Relaxed structures: Bi2Sb2S3Se3

The amount of P in Bi2Sb2S3Se3 was varied, by putting it in place of one S atom (site 4 of 6) in cells of 40 and 20 atoms. In each cell the atoms and the lattice relaxed.

P substituting for S (site 4 of 6) in Bi2Sb2S3Se3 (Pm), 8.33% P, relaxed in PBE+D3(BJ) (VASP):
40
Lattice="0 -7.9363 0 11.1679 0 0.1176 0.1234 3.9681 11.4591" pbc="T T T"
Bi 3.62 -1.984 0.04
Bi 3.678 -5.952 0.13
Se 9.672 -5.952 0.69
Se 9.671 -1.984 0.701
Se 4.996 -3.95 1.596
Se 4.996 -0.019 1.596
Bi 0.422 -3.968 2.01
Bi 0.422 0 2.01
Se 2.312 -1.984 2.637
Se 2.309 -5.952 2.681
S 7.784 -3.959 3.4
S 7.784 -0.009 3.4
Sb 5.966 -5.952 4.101
Sb 6.099 -1.984 4.083
S 10.499 -5.952 4.438
S 10.562 -1.984 4.483
S 4.274 -3.997 5.121
S 4.274 0.029 5.121
Sb 9.196 -3.967 5.525
Sb 9.196 -0.001 5.525
Sb 1.987 -1.984 5.99
Sb 2.117 1.984 6.071
S 7.215 -1.984 6.301
S 7.126 1.984 6.323
S 0.753 -3.961 7.042
S 0.753 -0.007 7.042
Bi 5.2 -4.014 7.573
Bi 5.2 0.046 7.573
S 3.423 -1.984 8.137
P 3.434 1.984 8.289
Se 9.093 -3.97 8.963
Se 9.093 0.001 8.963
Sb 10.851 -1.984 9.699
Sb 10.864 1.984 9.725
Se 6.313 -1.984 9.931
Se 6.323 1.984 9.926
Se 1.576 -3.958 10.869
Se 1.576 -0.01 10.869
Bi 7.599 -3.961 11.479
Bi 7.599 -0.007 11.479

P substituting for S (site 4 of 6) in Bi2Sb2S3Se3 (Pm), 16.7% P, relaxed in PBE+D3(BJ) (VASP):
20
Lattice="0 -3.9568 0 -11.1508 0 -0.13 -0.1356 0 -11.4812" pbc="T T T"
Bi -7.655 -1.978 -11.536
Se -1.635 -1.978 -10.914
Se -6.298 0 -10.006
Bi -10.871 0 -9.569
Se -8.968 -1.978 -8.925
S -3.514 0 -8.227
Sb -5.247 -1.978 -7.501
S -0.774 -1.978 -7.18
S -7.015 0 -6.465
Sb -2.12 0 -6.097
Sb -9.174 -1.978 -5.54
S -4.051 -1.978 -5.312
S -10.511 0 -4.576
Bi -6.166 0 -3.976
P -7.886 -1.978 -3.291
Se -2.19 0 -2.639
Sb -0.427 -1.978 -1.87
Se -4.966 -1.978 -1.671
Se -9.698 0 -0.702
Bi -3.697 0 -0.115
